Trigonal Cd5Be2S7 from first principles

Cd5Be2S7 was derived from Cd5Zn2S7 (R3m; itself made from CdS by substitution) by replacing Zn by Be.

The geometry is from PBEsol (VASP, 450 eV cutoff) under symmetry constraints. Single-point runs followed with r2SCAN (VASP). Values from the machine-learned potential PET-OMat-S follow a separate relaxation.

Computing times, on virtual CPUs of a shared server
Method | k-points | One run
PBEsol (VASP) | 7×7×7 | 2.5 min on 4 CPUs
r2SCAN (VASP) | 7×7×7 | 15 min on 12 CPUs
PET-OMat-S | n/a | under 1 s on 1 CPU
One run is the wall time to compute the 14-atom cell from scratch, at fixed geometry with those k-points, plus any analysis of its bands, orbitals and charges, which differs between methods.

The formation energy's elemental references include the S8 molecule.

The crystal is trigonal (R3m). Its primitive cell in POSCAR format:
Cd5Be2S7
1.0
-1.9529 3.3825 0
1.9529 3.3825 0
-1.9529 -1.1275 -22.9241
S Be Cd
7 2 5
Direct
0.9651 0.0697 0.1046
0.2471 0.5059 0.2588
0.5286 0.9427 0.4141
0.8239 0.3522 0.5284
0.1058 0.7885 0.6827
0.401 0.198 0.797
0.6832 0.6336 0.9503
0.8537 0.2925 0.4388
0.4308 0.1383 0.7075
0.0012 0.9976 0.9963
0.2831 0.4337 0.1506
0.565 0.87 0.305
0.1421 0.7158 0.5737
0.7193 0.5614 0.8421

At 0 K, PET-OMat-S finds no imaginary vibration in a supercell of 56 atoms.

Property | Method and value
Band gap (eV) | PBEsol gives 1.29, r2SCAN gives 1.87
Formation energy (eV/atom) | PBEsol gives −0.640, PET-OMat-S gives −0.645
Volume per atom (Å³) | PBEsol gives 21.63, PET-OMat-S gives 22.67
Bulk modulus (GPa) | PET-OMat-S gives 58
Harmonic-mean electron mass (m_e) | PBEsol gives 0.179

In PBEsol the gap is direct; the valence edge is mainly S p; the conduction edge is mainly S s and Cd s.